Relaxed structures: SrAl2ZrO6

In SrAl2ZrO6 at 12 GPa, every Zr atom was replaced by Ti, Sn or Hf. Each began in the structure of SrAl2ZrO6, and the atoms and the lattice relaxed at 12 GPa within its symmetry.

SrAl2ZrO6 (R32), at 12 GPa, relaxed in PBEsol (VASP):
{"group": "R32", "cell": {"a": 5.176, "c": 12.446}, "sites": [["Al", "6c", 0, 0, 0.2517], ["O", "9d", 0, 0.4501, 0], ["O", "9e", 0, 0.6024, 0.5], ["Sr", "3a", 0, 0, 0], ["Zr", "3b", 0, 0, 0.5]]}

SrAl2TiO6 (R32), at 12 GPa, relaxed in PBEsol (VASP):
{"group": "R32", "cell": {"a": 5.105, "c": 12.543}, "sites": [["Al", "6c", 0, 0, 0.2534], ["O", "9d", 0, 0.4481, 0], ["O", "9e", 0, 0.6276, 0.5], ["Sr", "3a", 0, 0, 0], ["Ti", "3b", 0, 0, 0.5]]}

SrAl2SnO6 (R32), at 12 GPa, relaxed in PBEsol (VASP):
{"group": "R32", "cell": {"a": 5.173, "c": 12.663}, "sites": [["Al", "6c", 0, 0, 0.2543], ["O", "9d", 0, 0.4495, 0], ["O", "9e", 0, 0.6066, 0.5], ["Sn", "3b", 0, 0, 0.5], ["Sr", "3a", 0, 0, 0]]}

SrAl2HfO6 (R32), at 12 GPa, relaxed in PBEsol (VASP):
{"group": "R32", "cell": {"a": 5.168, "c": 12.422}, "sites": [["Al", "6c", 0, 0, 0.2515], ["Hf", "3b", 0, 0, 0.5], ["O", "9d", 0, 0.4492, 0], ["O", "9e", 0, 0.6061, 0.5], ["Sr", "3a", 0, 0, 0]]}
